Relaxed structures: GeSe2

In GeSe2, one Ge atom in 10 was replaced by Rh, Ta or Re. All runs used one cell of 30 atoms, in which the atoms and the lattice relaxed.

Rh substituting for Ge in GeSe2 (I-42d), 1 in 10, spin-polarized, relaxed in PBEsol (GPAW):
{"group": "I-4", "cell": {"a": 12.687, "c": 9.698}, "sites": [["Ge", "2b", 0, 0, 0.5], ["Ge", "8g", 0.0984, 0.7979, 0.7516], ["Ge", "8g", 0.1034, 0.2991, 0.0034], ["Rh", "2c", 0, 0.5, 0.25], ["Se", "8g", 0.0472, 0.1457, 0.1249], ["Se", "8g", 0.0502, 0.6458, 0.8807], ["Se", "8g", 0.0535, 0.1542, 0.6213], ["Se", "8g", 0.0544, 0.6558, 0.3584], ["Se", "8g", 0.2451, 0.7482, 0.1307]]}

Rh substituting for Ge in GeSe2 (I-42d), 1 in 10, spin-polarized, relaxed in r2SCAN (VASP):
{"group": "I-4", "cell": {"a": 13.259, "c": 9.503}, "sites": [["Ge", "2d", 0, 0.5, 0.75], ["Ge", "8g", 0.0987, 0.2988, 0.001], ["Ge", "8g", 0.1022, 0.7987, 0.2522], ["Rh", "2b", 0, 0, 0.5], ["Se", "8g", 0.0457, 0.6491, 0.8727], ["Se", "8g", 0.0464, 0.154, 0.1284], ["Se", "8g", 0.055, 0.6497, 0.374], ["Se", "8g", 0.0582, 0.1475, 0.6114], ["Se", "8g", 0.2463, 0.2484, 0.8786]]}

Ta substituting for Ge in GeSe2 (I-42d), 1 in 10, spin-polarized, relaxed in PBEsol (GPAW):
{"group": "I-4", "cell": {"a": 12.868, "c": 9.796}, "sites": [["Ge", "2b", 0, 0, 0.5], ["Ge", "8g", 0.0994, 0.8016, 0.7499], ["Ge", "8g", 0.1044, 0.294, 0.9947], ["Se", "8g", 0.0467, 0.6513, 0.8724], ["Se", "8g", 0.0485, 0.1466, 0.122], ["Se", "8g", 0.0517, 0.1494, 0.6256], ["Se", "8g", 0.0523, 0.652, 0.3776], ["Se", "8g", 0.2452, 0.2547, 0.3669], ["Ta", "2c", 0, 0.5, 0.25]]}

Ta substituting for Ge in GeSe2 (I-42d), 1 in 10, spin-polarized, relaxed in r2SCAN (VASP):
{"group": "I-4", "cell": {"a": 13.317, "c": 9.681}, "sites": [["Ge", "2b", 0, 0, 0.5], ["Ge", "8g", 0.1002, 0.8017, 0.7499], ["Ge", "8g", 0.1041, 0.2948, 0.9937], ["Se", "8g", 0.0441, 0.6579, 0.8718], ["Se", "8g", 0.0442, 0.1464, 0.6252], ["Se", "8g", 0.0547, 0.6454, 0.3817], ["Se", "8g", 0.0551, 0.1512, 0.1221], ["Se", "8g", 0.2486, 0.7508, 0.6332], ["Ta", "2c", 0, 0.5, 0.25]]}

Re substituting for Ge in GeSe2 (I-42d), 1 in 10, spin-polarized, relaxed in PBEsol (GPAW) (doubtful):
{"group": "I-4", "cell": {"a": 12.603, "c": 9.984}, "sites": [["Ge", "2b", 0, 0, 0.5], ["Ge", "8g", 0.1007, 0.8017, 0.7502], ["Ge", "8g", 0.1037, 0.2961, 0.9955], ["Re", "2c", 0, 0.5, 0.25], ["Se", "8g", 0.0451, 0.1472, 0.1234], ["Se", "8g", 0.0482, 0.6498, 0.3714], ["Se", "8g", 0.0496, 0.6484, 0.8726], ["Se", "8g", 0.0528, 0.1528, 0.6232], ["Se", "8g", 0.2424, 0.7443, 0.1308]]}

Re substituting for Ge in GeSe2 (I-42d), 1 in 10, spin-polarized, relaxed in r2SCAN (VASP):
{"group": "I-4", "cell": {"a": 13.205, "c": 9.717}, "sites": [["Ge", "2d", 0, 0.5, 0.75], ["Ge", "8g", 0.1006, 0.3014, 0.0001], ["Ge", "8g", 0.103, 0.7966, 0.2457], ["Re", "2b", 0, 0, 0.5], ["Se", "8g", 0.0447, 0.6481, 0.8738], ["Se", "8g", 0.046, 0.1563, 0.1227], ["Se", "8g", 0.0526, 0.1431, 0.6234], ["Se", "8g", 0.0534, 0.6514, 0.3735], ["Se", "8g", 0.2488, 0.2508, 0.8801]]}
